Hg2SnPbP4 (I-4)

This crystal was built from Hg2SnSiP4 (I-4) by replacing Si by Pb.

The geometry is from r2SCAN (our DFT code, 500 eV cutoff) under symmetry constraints. Values from PBEsol (our DFT code), the machine-learned potential PET-OMat-S and LDA (VASP) follow a separate relaxation.

Computing times, on virtual CPUs of a shared AMD EPYC server
Method | k-points | One run
r2SCAN (our DFT code) | 6×6×6 | 70 s on 1 CPU
r2SCAN (VASP) | 6×6×6 | not given
PBEsol (our DFT code) | 6×6×6 | 43 s on 1 CPU
LDA (VASP) | 6×6×6 | not given
r2SCAN+SOC (our DFT code) | 6×6×6 | 71 s on 2 CPUs
HSE06 (our DFT code) | 3×3×3 | 71 s on 1 CPU
r2SCANh (VASP) | 3×3×3 | not given
PET-OMat-S | n/a | under 1 s on 1 CPU
One run is the wall time to compute the 8-atom cell from scratch, at fixed geometry with those k-points, plus any analysis of its bands, orbitals and charges, which differs between methods. Semilocal runs correct the energies, forces and stresses of HSE06 (our DFT code) and r2SCANh (VASP) for a coarse k-mesh, and a single run's time leaves them out.

The formation energy's elemental references include orthorhombic P.

data_Hg2SnPbP4
_symmetry_space_group_name_H-M 'I-4'
_symmetry_Int_Tables_number 82
_cell_length_a 5.959
_cell_length_b 5.959
_cell_length_c 11.822
_cell_angle_alpha 90
_cell_angle_beta 90
_cell_angle_gamma 90
loop_
_atom_site_label
_atom_site_fract_x
_atom_site_fract_y
_atom_site_fract_z
Pb1 0 0.5 0.25
P1 0.2523 0.2425 0.3782
Sn1 0 0 0.5
Hg1 0 0 0
Hg2 0.5 0 0.25

Sn has 4 P at 2.53 Å; Hg has 4 P at 2.56 to 2.57 Å.

Formation energy (eV/atom): r2SCAN gives 0.074, PBEsol gives 0.104, PET-OMat-S gives 0.125, LDA gives 0.103
Volume per atom (Å³): r2SCAN gives 26.24, PBEsol gives 25.77, PET-OMat-S gives 27.20, LDA gives 25.28
Bulk modulus (GPa): PBEsol gives 62, PET-OMat-S gives 50
Shear modulus (GPa): PBEsol gives 27, PET-OMat-S gives 26
Debye temperature from elasticity (K): PBEsol gives 225, PET-OMat-S gives 219
Highest TO phonon at Γ (cm⁻¹): r2SCAN gives 328, PBEsol gives 323, PET-OMat-S gives 310

It has no band gap in r2SCAN. It has none in HSE06 either.

At 0 K, r2SCAN finds no imaginary vibration at the zone centre. In r2SCAN it is unstable against its elements.